Relaxed structures: MgZn2SSe2

In MgZn2SSe2, a fraction x of the Se atoms was replaced by Te. Every composition used one cell of 12 atoms with 4 of these sites, and the atoms and the lattice relaxed.

MgZn2SSe2 (Imm2), relaxed in LDA (SIESTA):
{"group": "Imm2", "cell": {"a": 3.964, "b": 3.991, "c": 16.89}, "sites": [["Mg", "2a", 0, 0, 0.673], ["S", "2b", 0, 0.5, 0.756], ["Se", "2b", 0, 0.5, 0.0799], ["Se", "2b", 0, 0.5, 0.4134], ["Zn", "2a", 0, 0, 0.3306], ["Zn", "2a", 0, 0, 0.9971]]}

Mg2Zn4S2TeSe3 (C2), relaxed in PBEsol (our DFT code):
{"group": "C2", "cell": {"a": 5.717, "b": 17.132, "c": 5.715, "beta": 90.33}, "sites": [["Mg", "4c", 0.2498, 0.423, 0.7456], ["S", "2a", 0, 0.5029, 0], ["S", "2b", 0, 0.0045, 0.5], ["Se", "2a", 0, 0.1632, 0], ["Se", "2a", 0, 0.8325, 0], ["Se", "2b", 0, 0.3309, 0.5], ["Te", "2b", 0, 0.664, 0.5], ["Zn", "4c", 0.2398, 0.2513, 0.2379], ["Zn", "4c", 0.2415, 0.0768, 0.7601]]}

Mg2Zn4S2TeSe3 (C2), relaxed in LDA (SIESTA):
{"group": "C2", "cell": {"a": 5.712, "b": 17.051, "c": 5.709, "beta": 90.38}, "sites": [["Mg", "4c", 0.2499, 0.923, 0.2445], ["S", "2a", 0, 0.5044, 0], ["S", "2b", 0, 0.0023, 0.5], ["Se", "2a", 0, 0.8313, 0], ["Se", "2b", 0, 0.3334, 0.5], ["Se", "2b", 0, 0.663, 0.5], ["Te", "2a", 0, 0.164, 0], ["Zn", "4c", 0.2396, 0.7517, 0.7369], ["Zn", "4c", 0.2417, 0.5761, 0.2608]]}

MgZn2STeSe (C2), relaxed in LDA (SIESTA):
{"group": "C2", "cell": {"a": 5.788, "b": 17.244, "c": 5.789, "beta": 90.64}, "sites": [["Mg", "4c", 0.2404, 0.4281, 0.7317], ["S", "2a", 0, 0.5031, 0], ["S", "2b", 0, 0.0079, 0.5], ["Se", "2a", 0, 0.161, 0], ["Se", "2b", 0, 0.3309, 0.5], ["Te", "2a", 0, 0.8323, 0], ["Te", "2b", 0, 0.6609, 0.5], ["Zn", "4c", 0.2277, 0.2474, 0.2492], ["Zn", "4c", 0.2429, 0.0765, 0.7661]]}

Mg2Zn4S2Te3Se (C2), relaxed in PBEsol (our DFT code):
{"group": "C2", "cell": {"a": 5.881, "b": 17.49, "c": 5.879, "beta": 90.54}, "sites": [["Mg", "4c", 0.2399, 0.4281, 0.7369], ["S", "2a", 0, 0.5019, 0], ["S", "2b", 0, 0.0044, 0.5], ["Se", "2b", 0, 0.3334, 0.5], ["Te", "2a", 0, 0.1621, 0], ["Te", "2a", 0, 0.8331, 0], ["Te", "2b", 0, 0.6604, 0.5], ["Zn", "4c", 0.2394, 0.2514, 0.2625], ["Zn", "4c", 0.2492, 0.5727, 0.2444]]}

Mg2Zn4S2Te3Se (C2), relaxed in LDA (SIESTA):
{"group": "C2", "cell": {"a": 5.876, "b": 17.403, "c": 5.873, "beta": 90.67}, "sites": [["Mg", "4c", 0.2414, 0.9281, 0.2378], ["S", "2a", 0, 0.5043, 0], ["S", "2b", 0, 0.0013, 0.5], ["Se", "2a", 0, 0.8347, 0], ["Te", "2a", 0, 0.1601, 0], ["Te", "2b", 0, 0.3332, 0.5], ["Te", "2b", 0, 0.6621, 0.5], ["Zn", "4c", 0.2384, 0.7521, 0.7639], ["Zn", "4c", 0.2491, 0.072, 0.7437]]}

MgZn2STe2 (Imm2), relaxed in r2SCAN (our DFT code):
{"group": "Imm2", "cell": {"a": 4.218, "b": 4.262, "c": 17.812}, "sites": [["Mg", "2a", 0, 0, 0.683], ["S", "2b", 0, 0.5, 0.7545], ["Te", "2b", 0, 0.5, 0.0832], ["Te", "2b", 0, 0.5, 0.4089], ["Zn", "2a", 0, 0, 0.323], ["Zn", "2a", 0, 0, 0.9973]]}

MgZn2STe2 (Imm2), relaxed in PBEsol (our DFT code):
{"group": "Imm2", "cell": {"a": 4.183, "b": 4.242, "c": 17.714}, "sites": [["Mg", "2a", 0, 0, 0.6833], ["S", "2b", 0, 0.5, 0.7553], ["Te", "2b", 0, 0.5, 0.0824], ["Te", "2b", 0, 0.5, 0.4088], ["Zn", "2a", 0, 0, 0.3231], ["Zn", "2a", 0, 0, 0.9971]]}

MgZn2STe2 (Imm2), relaxed in LDA (SIESTA):
{"group": "Imm2", "cell": {"a": 4.175, "b": 4.245, "c": 17.606}, "sites": [["Mg", "2a", 0, 0, 0.6832], ["S", "2b", 0, 0.5, 0.7549], ["Te", "2b", 0, 0.5, 0.0831], ["Te", "2b", 0, 0.5, 0.4086], ["Zn", "2a", 0, 0, 0.3224], ["Zn", "2a", 0, 0, 0.9978]]}
